Rh2NiSe6 (C2/m)

Rh2NiSe6 was modelled from Rh2CoSe6 (C2/m) by replacing Co by Ni.

GPAW relaxed the cell in PBEsol, with GPAW's PBE PAW data sets, plane waves to 650 eV, Gaussian smearing of 0.1 eV. That geometry also served for the hybrid HSE06 (VASP). A copy was also relaxed with the machine-learned potential PET-OMat-S.

Computing times, on virtual CPUs of a shared Intel Xeon server
Method | k-points | One run
PBEsol (GPAW) | 8×6×8 | 5.4 min on 8 CPUs
r2SCAN (VASP) | 8×6×8 | not given
HSE06 (VASP) | 8×6×8 | not given
PET-OMat-S | n/a | under 1 s on 1 CPU
One run is the wall time to compute the 9-atom cell from scratch, at fixed geometry with those k-points, plus any analysis of its bands, orbitals and charges, which differs between methods. HSE06 (VASP) takes its exact exchange from every second k-point along each axis.

The properties listed below are for a state with no moment on Ni. HSE06 tends to make a metal's bands too wide and its moments too large, so a GGA is often nearer to measurement. The density of states is a broadened average over interpolated bands, and can be 20% or more from the value at the Fermi level itself.

Method | Formation energy (eV/atom) | Volume per atom (Å³) | Bulk modulus (GPa) | Density of states at E_F (states/eV per atom)
PBEsol | −0.400 | 18.31 | n/a | 0.42
HSE06 | n/a | n/a | n/a | 0.21
PET-OMat-S | −0.350 | 19.24 | 83 | n/a

It has no band gap in PBEsol, and the states at the Fermi level are mainly Ni d, Se p and Rh d. It has none in HSE06 either.

At 0 K, PET-OMat-S finds no imaginary vibration in a supercell of 72 atoms.

The crystal is monoclinic (C2/m). Its primitive cell in extended XYZ format, in Å:
9
Lattice="0 3.6836 0 -0.0005 0 4.8753 9.1739 -1.8418 0.0662" pbc="T T T"
Ni 0 0 0
Se 2.191 0 3.964
Se 6.983 1.842 0.977
Se 3.998 0 1.269
Se 5.176 1.842 3.673
Se 8.436 0 3.529
Se 0.738 1.842 1.412
Rh 6.276 0 2.402
Rh 2.897 1.842 2.54